Magnetic moments of Sr2MgCr2O7 (P-421m)

The starting structure is that of Ca2MgSi2O7 (P-421m), with Si replaced by Cr, and Ca replaced by Sr.

Method
VASP relaxed the atoms and the lattice in PBE+U, with PBE PAW potentials (O, Mg, Cr_pv, Sr_sv), a 520 eV cutoff, Gaussian smearing of 0.05 eV, U = 3.7 eV on Cr d and 3×3×4 k-points along the computed cell's own vectors. r2SCAN was run once at that geometry, with no U, from the same starting spins. Its potential for Cr has the 3p shell in the core. The spins are collinear and spin–orbit coupling is left out, so no moment has an orbital part. An atom's moment is the part within a sphere round it, so the atoms' moments needn't add up to the cell's. In a test, such moments on V to Ni lay typically 0.2 to 0.4 μB from measured ordered moments. In a test, a search of spin orders like the one below ended with antiparallel spins for three in four known antiferromagnets, and with parallel ones for seven in eight ferromagnets.

Computing times, on virtual CPUs of a shared server
Method | k-points | Work | Runs | Total CPU time
PBE+U (VASP) | 3×3×4 | 1 cell of 24 atoms, relaxed | 4 | 68 min
r2SCAN (VASP) | 3×3×4 | 1 cell of 24 atoms, fixed geometry | 1 | 46 min
A total includes any relaxation, mostly from another method's geometry, and further runs for band edges, spin states, other properties or references, whose cells and meshes can differ.

The PBE+U formation energy is against the pure elements, each relaxed by the same method but with no U on Cr. It includes the fitted corrections of Wang et al. (2021) that the Materials Project uses: −0.687 eV for each O and −1.999 eV for each Cr. In a test on known compounds, such values lay typically 0.05 eV per atom from measured enthalpies, and over 0.18 in one case of ten. It doesn't show whether the crystal is stable against other compounds.

Structure
The crystal is tetragonal (P-421m). Its 24-atom cell in fractional coordinates:
a, b, c = 8.287, 8.287, 5.396 Å; α, β, γ = 90°, 90°, 90°
O 0.6758 0.418 0.7911
O 0.3242 0.582 0.7911
O 0.418 0.3242 0.2089
O 0.582 0.6758 0.2089
O 0.918 0.1758 0.7911
O 0.8242 0.918 0.2089
O 0.1758 0.082 0.2089
O 0.082 0.8242 0.7911
O 0.8605 0.3605 0.2699
O 0.6395 0.8605 0.7301
O 0 0.5 0.7977
O 0.5 0 0.2023
O 0.1395 0.6395 0.2699
O 0.3605 0.1395 0.7301
Mg 0 0 0
Mg 0.5 0.5 0
Cr 0.6424 0.8576 0.0544
Cr 0.1424 0.6424 0.9456
Cr 0.3576 0.1424 0.0544
Cr 0.8576 0.3576 0.9456
Sr 0.1654 0.3346 0.4935
Sr 0.3346 0.8346 0.5065
Sr 0.6654 0.1654 0.5065
Sr 0.8346 0.6654 0.4935

Spin moments in μB, in the same order of atoms:
PBE+U: 0.00 0.00 0.00 0.00 0.00 0.00 0.00 0.00 −0.03 −0.03 −0.01 −0.01 −0.03 −0.03 0.00 0.00 1.98 1.98 1.98 1.98 0.01 0.01 0.01 0.01
r2SCAN: 0.02 0.02 0.02 0.02 0.02 0.02 0.02 0.02 0.00 0.00 0.02 0.02 0.00 0.00 0.00 0.00 1.86 1.86 1.86 1.86 0.01 0.01 0.01 0.01

Results
Property | Method and value
Net spin moment of the 24-atom cell | PBE+U gives 8.00 μB, r2SCAN gives 8.00 μB
Formation energy | PBE+U gives −2.660 eV/atom
Volume | PBE+U gives 15.44 Å³ per atom

In PBE+U the state given has parallel spins, and a gap at the computed k-points. Its spins started with sizes of 4 μB on Cr. The crystal was first relaxed from a start with parallel spins, and two other patterns of signs were then tried at that geometry. The first state is the one given. The nearest other had antiparallel spins that cancel, and lay within 1 meV per atom of Cr of it, above or below. So small a difference leaves the true order open. The relaxation kept the symmetry of the atoms and their starting spins. Any distortions of under 0.02 Å were then averaged out.